Relaxed structures: YInN2

The amount of O in YInN2 was varied, by putting it in place of one N atom (next to 3 In and 3 Y) in cells of 36 and 12 atoms. In each cell the atoms and the lattice relaxed.

YInN2 (P-3m1), relaxed in r2SCAN (VASP):
{"group": "P-3m1", "cell": {"a": 3.398, "c": 16.396}, "sites": [["In", "1b", 0, 0, 0.5], ["In", "2d", "1/3", "2/3", 0.6618], ["N", "2c", 0, 0, 0.2571], ["N", "2d", "1/3", "2/3", 0.419], ["N", "2d", "1/3", "2/3", 0.9131], ["Y", "1a", 0, 0, 0], ["Y", "2d", "1/3", "2/3", 0.1742]]}

O substituting for N (next to 3 In and 3 Y) in YInN2 (P-3m1), 5.56% O, relaxed in r2SCAN (VASP):
{"group": "P31m", "cell": {"a": 5.877, "c": 16.454}, "sites": [["In", "1a", 0, 0, 0.5006], ["In", "2b", "1/3", "2/3", 0.503], ["In", "3c", 0, 0.3332, 0.6637], ["In", "3c", 0, 0.6544, 0.3409], ["N", "1a", 0, 0, 0.7413], ["N", "2b", "1/3", "2/3", 0.2591], ["N", "2b", "1/3", "2/3", 0.7416], ["N", "3c", 0, 0.3256, 0.4169], ["N", "3c", 0, 0.3333, 0.9127], ["N", "3c", 0, 0.6652, 0.5793], ["N", "3c", 0, 0.6669, 0.0888], ["O", "1a", 0, 0, 0.2518], ["Y", "1a", 0, 0, 0.9994], ["Y", "2b", "1/3", "2/3", 0.9991], ["Y", "3c", 0, 0.3358, 0.171], ["Y", "3c", 0, 0.6665, 0.8273]]}

O substituting for N (next to 3 In and 3 Y) in YInN2 (P-3m1), 5.56% O, relaxed in PBEsol (Quantum ESPRESSO):
{"group": "P31m", "cell": {"a": 5.843, "c": 16.333}, "sites": [["In", "1a", 0, 0, 0.4993], ["In", "2b", "1/3", "2/3", 0.497], ["In", "3c", 0, 0.3458, 0.6595], ["In", "3c", 0, 0.6667, 0.3358], ["N", "1a", 0, 0, 0.258], ["N", "2b", "1/3", "2/3", 0.2577], ["N", "2b", "1/3", "2/3", 0.7417], ["N", "3c", 0, 0.333, 0.9115], ["N", "3c", 0, 0.3349, 0.4204], ["N", "3c", 0, 0.6668, 0.0872], ["N", "3c", 0, 0.6749, 0.5834], ["O", "1a", 0, 0, 0.7495], ["Y", "1a", 0, 0, 0.0006], ["Y", "2b", "1/3", "2/3", 0.0009], ["Y", "3c", 0, 0.3336, 0.1725], ["Y", "3c", 0, 0.6644, 0.8291]]}

O substituting for N (next to 3 In and 3 Y) in YInN2 (P-3m1), 16.7% O, relaxed in r2SCAN (VASP):
12
Lattice="3.4023 0 0 -1.7012 2.9465 0 0 0 16.5552" pbc="T T T"
Y 0 0 0.023
N 1.701 0.982 1.455
Y 0 1.964 2.812
N 0 0 4.295
In 1.701 0.982 5.507
N 0 1.964 6.992
In 0 0 8.166
N 1.701 0.982 9.748
In 0 1.964 10.83
O 0 0 12.36
Y 1.701 0.982 13.799
N 0 1.964 15.067

O substituting for N (next to 3 In and 3 Y) in YInN2 (P-3m1), 16.7% O, relaxed in PBEsol (Quantum ESPRESSO):
12
Lattice="3.3813 0 0 -1.6907 2.9283 0 0 0 16.4398" pbc="T T T"
Y 0 0 0.024
N 1.691 0.976 1.442
Y 0 1.952 2.791
N 0 0 4.254
In 1.691 0.976 5.459
N 0 1.952 6.938
In 0 0 8.108
N 1.691 0.976 9.681
In 0 1.952 10.76
O 0 0 12.289
Y 1.691 0.976 13.705
N 0 1.952 14.968
